Al4BAs4Sb (Cm)

The starting structure is that of AlAs (F-43m), with 1/5 of the As replaced by Sb and 1/5 of the Al replaced by B in one ordered arrangement.

We optimised the atoms and lattice with plane-wave r2SCAN in VASP, keeping the symmetry. For comparison we relaxed it with PBEsol (VASP) and the machine-learned potential PET-MAD-S 1.6.

Computing times, on virtual CPUs of a shared server
Method | k-points | One run
r2SCAN (VASP) | 7×5×3 | not given
r2SCAN (GPAW) | 7×5×3 | 6.7 min on 8 CPUs
PBEsol (VASP) | 7×5×3 | not given
mBJ (VASP) | 7×5×3 | not given
PET-MAD-S 1.6 | n/a | under 1 s on 1 CPU
One run is the wall time to compute the 10-atom cell from scratch, at fixed geometry with those k-points, plus any analysis of its bands, orbitals and charges, which differs between methods.

The hardness isn't simulated, but is estimated as 0.151 times the shear modulus, by Teter's empirical rule. In tests on known covalent crystals, that was typically within 20% of the measured hardness, and at times 50% off. It leaves out the hardening of real samples by alloying, dopants and other defects.

The crystal is monoclinic (Cm). Its primitive cell in extended XYZ format, in Å:
10
Lattice="0 3.9414 0 1.529 0 -5.4244 -10.3311 -1.9707 -0.0029" pbc="T T T"
B -10.18 1.971 -0.006
Al -0.977 1.971 -3.42
Al -3.888 0 -1.03
Al -5.091 1.971 -4.299
Al -7.789 0 -2.181
As -9.024 0 -4.331
As -2.772 1.971 -5.09
As -5.445 0 -2.908
As -8.228 1.971 -0.762
Sb -1.331 0 -1.757

B has 3 As at 2.09 to 2.29 and 1 Sb at 2.30 Å.

At 0 K, PBEsol finds no imaginary vibration at the zone centre.

Property | Method and value
Formation energy (eV/atom) | r2SCAN gives −0.327, PBEsol gives −0.173, PET-MAD-S 1.6 gives −0.320
Bulk modulus (GPa) | PBEsol gives 74, PET-MAD-S 1.6 gives 71
Vickers hardness estimate (GPa) | PBEsol gives 6.3, PET-MAD-S 1.6 gives 6.8
Shear modulus (GPa) | PBEsol gives 42, PET-MAD-S 1.6 gives 45